Computed properties of AuCu2Ag4In2 (Cm)

This crystal was modelled from AuAg6In2 (C2/m) by replacing 33.3% of the Ag by Cu in an ordered pattern.

We optimised the atoms and lattice with plane-wave r2SCAN, keeping the symmetry. For comparison we relaxed it with PBEsol and the machine-learned potential PET-OMat-S.

Computing times, on virtual CPUs of a shared AMD EPYC server
Method | k-points | One run
r2SCAN | 8×8×4 | 3.9 min on 1 CPU
PBEsol | 8×8×4 | 2.3 min on 1 CPU
PET-OMat-S | n/a | under 1 s on 1 CPU
One run is the wall time to compute the 9-atom cell from scratch, at fixed geometry with those k-points, plus any analysis of its bands, orbitals and charges, which differs between methods.

The density of states is a broadened average over interpolated bands, and can be 20% or more from the value at the Fermi level itself.

Property | r2SCAN | PBEsol | PET-OMat-S
Formation energy (eV/atom) | −0.014 | −0.027 | −0.016
Volume per atom (Å³) | 16.97 | 16.50 | 17.49
Bulk modulus (GPa) | 106 | 117 | 90
Density of states within 0.4 eV of E_F (states/eV per atom) | 0.28 | 0.29 | n/a
Shear modulus (GPa) | 19 | n/a | 15
Debye temperature from elasticity (K) | 174 | n/a | 159

It has no band gap in r2SCAN.

At 0 K, PBEsol finds no imaginary vibration at the zone centre. Its r2SCAN energy of mixing from AuAg6In2 and AuCu6In2 in the C2/m structure is +43 meV/atom.

Monoclinic, Cm (No. 8), with a = 9.206 Å, b = 4.037 Å, c = 8.732 Å, β = 109.8°
Ag 2a (0.987, 0, 0.331), 2a (0.671, 0, 0.888), 2a (0.664, 0, 0.555), 2a (0.338, 0, 0.452)
Cu 2a (0.008, 0, 0.668), 2a (0.330, 0, 0.109)
In 2a (0.660, 0, 0.220), 2a (0.338, 0, 0.777)
Au 2a (0.003, 0, 0.000)